Relaxed structures: CdSe

Hydrostatic pressure was applied to CdSe. The atoms and the lattice relaxed at each pressure.

CdSe (P63mc), relaxed in rSCAN (GPAW):
{"group": "P6_3mc", "cell": {"a": 4.334, "c": 7.072}, "sites": [["Cd", "2b", "1/3", "2/3", 0.0001], ["Se", "2b", "1/3", "2/3", 0.3758]]}

CdSe (P63mc), at 1 GPa, relaxed in LDA (GPAW):
{"group": "P6_3mc", "cell": {"a": 4.219, "c": 6.899}, "sites": [["Cd", "2b", "1/3", "2/3", 0.0004], ["Se", "2b", "1/3", "2/3", 0.3755]]}

CdSe (P63mc), at 1 GPa, relaxed in rSCAN (GPAW):
{"group": "P6_3mc", "cell": {"a": 4.307, "c": 7.031}, "sites": [["Cd", "2b", "1/3", "2/3", 0.0001], ["Se", "2b", "1/3", "2/3", 0.3757]]}

CdSe (P63mc), at 2 GPa, relaxed in rSCAN (GPAW):
{"group": "P6_3mc", "cell": {"a": 4.281, "c": 6.993}, "sites": [["Cd", "2b", "1/3", "2/3", 0.0002], ["Se", "2b", "1/3", "2/3", 0.3756]]}

CdSe (P63mc), at 4 GPa, relaxed in PBEsol (VASP):
{"group": "P6_3mc", "cell": {"a": 4.212, "c": 6.888}, "sites": [["Cd", "2b", "1/3", "2/3", 0.0004], ["Se", "2b", "1/3", "2/3", 0.3754]]}

CdSe (P63mc), at 4 GPa, relaxed in rSCAN (GPAW):
{"group": "P6_3mc", "cell": {"a": 4.236, "c": 6.926}, "sites": [["Cd", "2b", "1/3", "2/3", 0.0004], ["Se", "2b", "1/3", "2/3", 0.3754]]}

CdSe (P63mc), at 4 GPa, relaxed in PBE (CP2K):
{"group": "P6_3mc", "cell": {"a": 4.286, "c": 7.018}, "sites": [["Cd", "2b", "1/3", "2/3", 0.0006], ["Se", "2b", "1/3", "2/3", 0.3753]]}
